Crystal record: WNi (Pmma)

This crystal was built from WIr (Pmma) by replacing Ir by Ni.

How was it computed?
We optimised the atoms and lattice with plane-wave PBEsol in our DFT code, keeping the symmetry. For comparison we relaxed it with the hybrid HSE06 (our DFT code) and the machine-learned potential PET-OMat-S.

Computing times, on virtual CPUs of a shared AMD EPYC server
Method | k-points | One run
PBEsol (our DFT code) | 8×13×7 | 30 s on 1 CPU
r2SCAN (our DFT code) | 8×13×7 | 23 s on 1 CPU
HSE06 (our DFT code) | 7×11×6 | 69 s on 2 CPUs
RPA@r2SCAN (VASP) | n/a | not given
PET-OMat-S | n/a | 1.2 s on 1 CPU
One run is the wall time to compute the 4-atom cell from scratch, at fixed geometry with those k-points, plus any analysis of its bands, orbitals and charges, which differs between methods. The RPA's time for a cell covers about twenty starts of its program, on the primitive cell and several k-meshes, which count as one run.

A machine-learned potential finds that this structure, once disturbed, distorts and gains at least 24 meV per atom. The properties listed below are for a state with no moment on Ni. The Fermi velocity is from interpolated bands, which at times puts it 10 to 20% too low. HSE06 tends to make a metal's bands too wide and its moments too large, so a GGA is often nearer to measurement. The density of states is a broadened average over interpolated bands, and can be 20% or more from the value at the Fermi level itself.

Where are the atoms?
data_WNi
_symmetry_space_group_name_H-M 'Pmma'
_symmetry_Int_Tables_number 51
_cell_length_a 4.252
_cell_length_b 2.631
_cell_length_c 4.615
_cell_angle_alpha 90
_cell_angle_beta 90
_cell_angle_gamma 90
loop_
_atom_site_label
_atom_site_fract_x
_atom_site_fract_y
_atom_site_fract_z
W1 0.75 0 0.1766
Ni1 0.25 0.5 0.3408

What does the calculation predict?
Formation energy (eV/atom): PBEsol gives 0.007, HSE06 gives 0.200, PET-OMat-S gives 0.042
Volume per atom (Å³): PBEsol gives 12.91, HSE06 gives 12.97, PET-OMat-S gives 13.34
Density of states at E_F (states/eV per atom): PBEsol gives 0.75, HSE06 gives 0.56
Highest phonon at Γ (cm⁻¹): PBEsol gives 253, HSE06 gives 249, PET-OMat-S gives 244
Mean Fermi velocity (10⁵ m/s): PBEsol gives 3.9, HSE06 gives 4.7

It has no band gap in PBEsol, and the states at the Fermi level are mainly W d and Ni d. It has none in HSE06 either.

What is known of its stability?
At 0 K, PBEsol finds it unstable against strain, though local-orbital BLYP in the program SIESTA finds no imaginary vibration at the zone centre. The RPA's numerical error is about 5 meV per atom in a crystal with a clear gap and 15 in one without, or at times three times that, so it doesn't resolve smaller differences. Its formation energies count from magnetic elements whose own energies can be 0.1 to 0.2 eV per atom off. In RPA@r2SCAN (VASP), at the PBEsol geometry and so with some strain energy, this crystal's formation energy from the elements is 0.097 eV/atom.